Relaxed structures: Zr5Bi

In Zr5Bi, every Zr atom was replaced by Sc or Ta. Each began in the structure of Zr5Bi, and the atoms and the lattice relaxed within its symmetry.

Zr5Bi (Cmmm), relaxed in PBEsol:
{"group": "Cmmm", "cell": {"a": 4.462, "b": 14.212, "c": 4.239}, "sites": [["Bi", "2c", 0, 0.5, 0.5], ["Zr", "2a", 0, 0, 0], ["Zr", "4i", 0, 0.3287, 0], ["Zr", "4j", 0, 0.1684, 0.5]]}

Sc5Bi (Cmmm), relaxed in PBEsol:
{"group": "Cmmm", "cell": {"a": 4.467, "b": 13.926, "c": 4.484}, "sites": [["Bi", "2c", 0, 0.5, 0.5], ["Sc", "2a", 0, 0, 0], ["Sc", "4i", 0, 0.3261, 0], ["Sc", "4j", 0, 0.1647, 0.5]]}

Ta5Bi (Cmmm), relaxed in PBEsol:
{"group": "Cmmm", "cell": {"a": 4.625, "b": 13.737, "c": 3.508}, "sites": [["Bi", "2c", 0, 0.5, 0.5], ["Ta", "2a", 0, 0, 0], ["Ta", "4i", 0, 0.324, 0], ["Ta", "4j", 0, 0.1641, 0.5]]}

Ta5Bi (Cmmm), held on the lattice of Zr5Bi, relaxed in r2SCAN:
{"group": "Cmmm", "cell": {"a": 4.474, "b": 14.453, "c": 4.328}, "sites": [["Bi", "2c", 0, 0.5, 0.5], ["Ta", "2a", 0, 0, 0], ["Ta", "4i", 0, 0.3226, 0], ["Ta", "4j", 0, 0.169, 0.5]]}

Ta5Bi (Cmmm), held on the lattice of Zr5Bi, relaxed in PBEsol:
{"group": "Cmmm", "cell": {"a": 4.463, "b": 14.212, "c": 4.239}, "sites": [["Bi", "2c", 0, 0.5, 0.5], ["Ta", "2a", 0, 0, 0], ["Ta", "4i", 0, 0.322, 0], ["Ta", "4j", 0, 0.1677, 0.5]]}
